Crystal record: YBiMo2N6 (C2/c)

YBiMo2N6 was modelled from YMoN3 (C2/c) by replacing 50% of the Y by Bi in an ordered pattern.

Method
We optimised the atoms and lattice with plane-wave r2SCAN in VASP, keeping the symmetry. We then ran the hybrid HSE06 (VASP) on the result. For comparison we relaxed it with PBEsol (VASP).

Computing times, on virtual CPUs of a shared Intel Xeon server
Method | k-points | One run
r2SCAN (VASP) | 3×3×4 | 7.3 min on 2 CPUs
PBEsol (VASP) | 3×3×4 | 7.1 min on 1 CPU
MN15-L (VASP) | 3×3×4 | 24 min on 6 CPUs
mBJ (VASP) | 3×3×4 | 57 min on 1 CPU
DSH (VASP) | 2×2×2 | 9 min on 12 CPUs
HSE06 (VASP) | 2×2×2 | 7.3 min on 12 CPUs
One run is the wall time to compute the 20-atom cell from scratch, at fixed geometry with those k-points, plus any analysis of its bands, orbitals and charges, which differs between methods. One run of DSH (VASP) leaves out the run for its permittivity.

Spin-orbit coupling is left out of the properties listed below, though the crystal holds Bi. Optical values are for the mean permittivity over polarisations, from direct transitions, broadened by 0.1 eV or more, and lack excitons, local fields and phonons. They have a k-mesh of their own (4×4×6), which can leave them a few per cent off. For HSE06 they come from the transitions of r2SCAN, all moved by the difference between the direct gaps, which can jump by a few tenths of an eV where that gap changes its k-point or its bands. The onset of absorption is not the band gap. In tests on known crystals, it was typically 23% too low in PBEsol and 8% too low in r2SCAN, but 9% too high with the hybrid HSE06. In tests on transparent crystals, the index at 589 nm was typically 11% too high in PBEsol and 6% too high in r2SCAN, and 3 or 4% off with the hybrid HSE06.

Structure
Monoclinic, C2/c (No. 15), with a = 10.743 Å, b = 9.812 Å, c = 6.175 Å, β = 107.9°
N 8f (0.1087, 0.103, 0.148), 8f (0.3680, 0.246, 0.352), 8f (0.1572, 0.466, 0.011)
Y 4e (0, 0.093, 3/4)
Bi 4e (0, 0.276, 1/4)
Mo 8f (0.2926, 0.088, 0.244)

Stability
At 0 K, the machine-learned potential PET-MAD-S 1.6 finds no imaginary vibration in a supercell of 40 atoms. Its r2SCAN energy of mixing from YMoN3 and BiMoN3 in the C2/c structure is −9 meV/atom.

Properties
Property | Method and value
Band gap (eV) | r2SCAN gives 1.64, HSE06 gives 2.21, PBEsol gives 1.33
Formation energy (eV/atom) | r2SCAN gives −0.598, PBEsol gives −0.515
Volume per atom (Å³) | r2SCAN gives 15.49, PBEsol gives 15.09
Onset of strong absorption (10 per μm), in eV | r2SCAN gives 2.35, HSE06 gives 2.88, PBEsol gives 2.11
Reflectance at 589 nm (%) | r2SCAN gives 33.3, HSE06 gives 27.2, PBEsol gives 38.2

In r2SCAN the gap is indirect; the valence edge is mainly N p; the conduction edge is mainly Mo d.